Relaxed structures: Cd4Zn3S2Se5

In Cd4Zn3S2Se5, every Zn atom was replaced by Mg or Hg. Each began in the structure of Cd4Zn3S2Se5, and the atoms and the lattice relaxed within its symmetry.

Cd4Zn3S2Se5 (R3m), unstable to distortion according to a learned potential, relaxed in PBEsol (VASP):
{"group": "R3m", "cell": {"a": 3.808, "c": 66.388}, "sites": [["Cd", "3a", 0, 0, 0.1418], ["Cd", "3a", 0, 0, 0.2899], ["Cd", "3a", 0, 0, 0.4237], ["Cd", "3a", 0, 0, 0.86], ["S", "3a", 0, 0, 0.3549], ["S", "3a", 0, 0, 0.6471], ["Se", "3a", 0, 0, 0.0646], ["Se", "3a", 0, 0, 0.2192], ["Se", "3a", 0, 0, 0.5009], ["Se", "3a", 0, 0, 0.783], ["Se", "3a", 0, 0, 0.9302], ["Zn", "3a", 0, 0, 0.0006], ["Zn", "3a", 0, 0, 0.5751], ["Zn", "3a", 0, 0, 0.7089]]}

Cd4Mg3S2Se5 (R3m), relaxed in r2SCAN (VASP):
{"group": "R3m", "cell": {"a": 3.905, "c": 67.24}, "sites": [["Cd", "3a", 0, 0, 0.1421], ["Cd", "3a", 0, 0, 0.2889], ["Cd", "3a", 0, 0, 0.4253], ["Cd", "3a", 0, 0, 0.8589], ["Mg", "3a", 0, 0, 0.0004], ["Mg", "3a", 0, 0, 0.5739], ["Mg", "3a", 0, 0, 0.7102], ["S", "3a", 0, 0, 0.3554], ["S", "3a", 0, 0, 0.6459], ["Se", "3a", 0, 0, 0.0667], ["Se", "3a", 0, 0, 0.2176], ["Se", "3a", 0, 0, 0.5006], ["Se", "3a", 0, 0, 0.7837], ["Se", "3a", 0, 0, 0.9305]]}

Cd4Mg3S2Se5 (R3m), relaxed in PBEsol (VASP):
{"group": "R3m", "cell": {"a": 3.879, "c": 66.711}, "sites": [["Cd", "3a", 0, 0, 0.1412], ["Cd", "3a", 0, 0, 0.5746], ["Cd", "3a", 0, 0, 0.711], ["Cd", "3a", 0, 0, 0.8579], ["Mg", "3a", 0, 0, 0.2898], ["Mg", "3a", 0, 0, 0.4261], ["Mg", "3a", 0, 0, 0.9997], ["S", "3a", 0, 0, 0.3543], ["S", "3a", 0, 0, 0.6446], ["Se", "3a", 0, 0, 0.0693], ["Se", "3a", 0, 0, 0.2162], ["Se", "3a", 0, 0, 0.4995], ["Se", "3a", 0, 0, 0.7826], ["Se", "3a", 0, 0, 0.933]]}

Cd4Hg3S2Se5 (R3m), unstable to distortion according to a learned potential, relaxed in PBEsol (VASP):
{"group": "R3m", "cell": {"a": 3.951, "c": 68.104}, "sites": [["Cd", "3a", 0, 0, 0.1427], ["Cd", "3a", 0, 0, 0.5728], ["Cd", "3a", 0, 0, 0.7113], ["Cd", "3a", 0, 0, 0.8577], ["Hg", "3a", 0, 0, 0.2882], ["Hg", "3a", 0, 0, 0.427], ["Hg", "3a", 0, 0, 0.9998], ["S", "3a", 0, 0, 0.3567], ["S", "3a", 0, 0, 0.6441], ["Se", "3a", 0, 0, 0.0693], ["Se", "3a", 0, 0, 0.215], ["Se", "3a", 0, 0, 0.5002], ["Se", "3a", 0, 0, 0.7855], ["Se", "3a", 0, 0, 0.9297]]}
